Crystal record: Mn23B3C3 (R3m)

The starting structure is Materials Project mp-1222106.

Method
VASP relaxed the atoms and the lattice in PBE, with PBE PAW potentials (B, C, Mn_pv), a 520 eV cutoff, Gaussian smearing of 0.1 eV and 5×5×5 k-points along the computed cell's own vectors. The spins are collinear and spin–orbit coupling is left out, so no moment has an orbital part. An atom's moment is the part within a sphere round it, so the atoms' moments needn't add up to the cell's. In a test, such moments on V to Ni lay typically 0.2 to 0.4 μB from measured ordered moments.

Computing times, on virtual CPUs of a shared Intel Xeon server
Method | k-points | Work | Runs | Total CPU time
PBE (VASP) | 5×5×5 | 1 cell of 29 atoms, relaxed | 3 | 5.4 h
A total includes any relaxation, mostly from another method's geometry, and further runs for band edges, spin states, other properties or references, whose cells and meshes can differ.

The PBE formation energy is against the pure elements, each relaxed by the same method, and has no fitted corrections. In a test on known compounds, such values lay typically 0.05 eV per atom from measured enthalpies, and over 0.18 in one case of ten. It doesn't show whether the crystal is stable against other compounds.

Results
Net spin moment of the 29-atom cell: PBE gives 14.09 μB
Formation energy: PBE gives −0.149 eV/atom
Volume: PBE gives 9.80 Å³ per atom

In PBE the state given has antiparallel spins that don't cancel, and no gap or one of under 0.1 eV. Its spins started with sizes of 4 μB on Mn. The crystal was relaxed from a start with parallel spins. No other order was tried, so the true one is left open. The relaxation kept the symmetry of the atoms and their starting spins. Any distortions of under 0.02 Å were then averaged out.

Structure
The crystal is trigonal, R3m (No. 160, hexagonal axes), with a = 7.379 Å, c = 18.075 Å. These and the sites are of the conventional cell, and the computed one has 29 atoms.

Element | Site | Position | Spin moment in PBE (μB)
B | 9b | 0.0308, 0.5154, 0.2435 | −0.06
C | 9b | 0.1843, 0.3687, 0.0934 | −0.05
Mn | 3a | 0, 0, 0.6207 | 1.33
Mn | 9b | 0.0192, 0.5096, 0.1268 | 1.12
Mn | 3a | 0, 0, 0.3830 | 1.03
Mn | 9b | 0.1741, 0.3482, 0.2058 | 1.23
Mn | 9b | 0.4367, 0.2183, 0.2169 | 0.65
Mn | 18c | 0.0052, 0.3437, 0.0013 | 0.56
Mn | 9b | 0.2243, 0.1122, 0.1110 | 0.61
Mn | 3a | 0, 0, 0.9926 | 2.08
Mn | 3a | 0, 0, 0.7519 | −2.19
Mn | 3a | 0, 0, 0.2516 | −2.19